Relaxed structures: RuGeO4

Films of RuGeO4 with (010) faces were cut to different thicknesses. Each has the bulk's composition, and bare surfaces. Indices refer to the conventional cell of the ordered crystal (Cmmm). On the tetragonal axes of the simpler crystal in which Ge and Ru aren't told apart, (010) is of the type {110}. The in-plane lattice was held at the bulk's, and all atoms relaxed.

RuGeO4 (Cmmm), relaxed in PBEsol (VASP):
{"group": "Cmmm", "cell": {"a": 6.284, "b": 6.349, "c": 3.008}, "sites": [["Ge", "2c", 0, 0.5, 0.5], ["O", "4h", 0.1972, 0, 0.5], ["O", "4i", 0, 0.311, 0], ["Ru", "2a", 0, 0, 0]]}

The (010) surface of RuGeO4 (Cmmm), 6.3 Å film, relaxed in PBEsol (VASP):
12
Lattice="3.0085 0 0 0 6.2842 0 0 0 18.5752" pbc="T T F"
O 0 0 6.396
Ge 1.504 0 7.412
O 1.504 1.913 7.653
O 1.504 4.371 7.653
Ru 0 3.142 7.897
O 0 0 8.848
O 0 3.142 9.727
Ru 0 0 10.678
O 1.504 1.229 10.922
O 1.504 5.055 10.922
Ge 1.504 3.142 11.163
O 0 3.142 12.18

The (010) surface of RuGeO4 (Cmmm), 9.5 Å film, relaxed in PBEsol (VASP):
18
Lattice="3.0085 0 0 0 6.2842 0 0 0 21.7498" pbc="T T F"
O 0 0 6.496
Ge 1.504 0 7.543
O 1.504 1.935 7.655
O 1.504 4.349 7.655
Ru 0 3.142 7.782
O 0 0 8.958
O 0 3.142 9.687
Ru 0 0 10.875
O 1.504 1.27 10.875
Ge 1.504 3.142 10.875
O 1.504 5.014 10.875
O 0 3.142 12.063
O 0 0 12.792
Ru 0 3.142 13.968
O 1.504 1.935 14.095
O 1.504 4.349 14.095
Ge 1.504 0 14.207
O 0 0 15.254

The (010) surface of RuGeO4 (Cmmm), 12.7 Å film, relaxed in PBEsol (VASP):
24
Lattice="3.0085 0 0 0 6.2842 0 0 0 24.9244" pbc="T T F"
O 0 0 6.434
Ge 1.504 0 7.474
O 1.504 1.928 7.663
O 1.504 4.356 7.663
Ru 0 3.142 7.833
O 0 0 8.884
O 0 3.142 9.715
Ru 0 0 10.762
O 1.504 1.252 10.86
O 1.504 5.032 10.86
Ge 1.504 3.142 10.977
O 0 3.142 12.118
O 0 0 12.807
Ge 1.504 0 13.947
O 1.504 1.89 14.064
O 1.504 4.394 14.064
Ru 0 3.142 14.162
O 0 0 15.209
O 0 3.142 16.041
Ru 0 0 17.092
O 1.504 1.214 17.261
O 1.504 5.07 17.261
Ge 1.504 3.142 17.45
O 0 3.142 18.491
